Magnetic moments of CsMnTiF6 (Imma)

The starting structure is that of CsMnVF6 (Imma), with V replaced by Ti.

Method
VASP relaxed the atoms and the lattice in PBE+U, with PBE PAW potentials (F, Ti_pv, Mn_pv, Cs_sv), a 520 eV cutoff, Gaussian smearing of 0.05 eV, U = 3.9 eV on Mn d and 4×4×4 k-points along the computed cell's own vectors. r2SCAN was run once at that geometry, with no U, from the same starting spins. The spins are collinear and spin–orbit coupling is left out, so no moment has an orbital part. An atom's moment is the part within a sphere round it, so the atoms' moments needn't add up to the cell's. In a test, such moments on V to Ni lay typically 0.2 to 0.4 μB from measured ordered moments. In a test, a search of spin orders like the one below ended with antiparallel spins for three in four known antiferromagnets, and with parallel ones for seven in eight ferromagnets.

Computing times, on virtual CPUs of a shared Intel Xeon server
Method | k-points | Work | Runs | Total CPU time
PBE+U (VASP) | 4×4×4 | 1 cell of 18 atoms, relaxed | 8 | 6.3 h
r2SCAN (VASP) | 4×4×4 | 1 cell of 18 atoms, fixed geometry | 1 | 1.8 h
A total includes any relaxation, mostly from another method's geometry, and further runs for band edges, spin states, other properties or references, whose cells and meshes can differ.

In a metal, r2SCAN tends to overstate moments. The PBE+U formation energy is against the pure elements, each relaxed by the same method but with no U on Mn. It includes the fitted corrections of Wang et al. (2021) that the Materials Project uses: −0.462 eV for each F and −1.668 eV for each Mn. In a test on known compounds, such values lay typically 0.05 eV per atom from measured enthalpies, and over 0.18 in one case of ten. It doesn't show whether the crystal is stable against other compounds.

Structure
The crystal is orthorhombic (Imma). Its 18-atom cell in fractional coordinates:
a, b, c = 7.666, 7.666, 7.666 Å; α, β, γ = 120.2°, 119.4°, 90.35°
F 0.2058 0.9558 0.25
F 0.5803 0.3303 0.25
F 0.1646 0.9401 0.8553
F 0.5848 0.3093 0.6447
F 0.1646 0.3093 0.2246
F 0.5848 0.9401 0.2754
F 0.7942 0.0442 0.75
F 0.4197 0.6697 0.75
F 0.8354 0.0599 0.1447
F 0.4152 0.6907 0.3553
F 0.8354 0.6907 0.7754
F 0.4152 0.0599 0.7246
Ti 0.5 0 0.5
Ti 0 0 0
Mn 0.5 0.5 0.5
Mn 0.5 0 0
Cs 0.1293 0.3793 0.75
Cs 0.8707 0.6207 0.25

Spin moments in μB, in the same order of atoms:
PBE+U: 0.01 0.04 0.01 0.01 0.01 0.01 0.01 0.04 0.01 0.01 0.01 0.01 −0.90 −0.90 4.68 4.68 0.00 0.00
r2SCAN: 0.01 0.06 0.02 0.02 0.02 0.02 0.01 0.06 0.02 0.02 0.02 0.02 −0.91 −0.91 4.62 4.62 0.00 0.00

Results
Net spin moment of the 18-atom cell: PBE+U gives 8.00 μB, r2SCAN gives 8.00 μB
Formation energy: PBE+U gives −3.340 eV/atom
Volume: PBE+U gives 17.75 Å³ per atom

In PBE+U the state given has antiparallel spins that don't cancel, and no gap or one of under 0.1 eV. Its spins started with sizes of 0.6 μB on Ti and 5 μB on Mn. The crystal was first relaxed from a start with parallel spins, and two other patterns of signs were then tried at that geometry. The lower lay 4 meV per atom of Mn or Ti below the first state, so it was relaxed in its turn and is the one given. The first had parallel spins, with a net moment of 12.00 μB for this cell. So small a difference leaves the true order open. The relaxation kept the symmetry of the atoms and their starting spins. Any distortions of under 0.02 Å were then averaged out.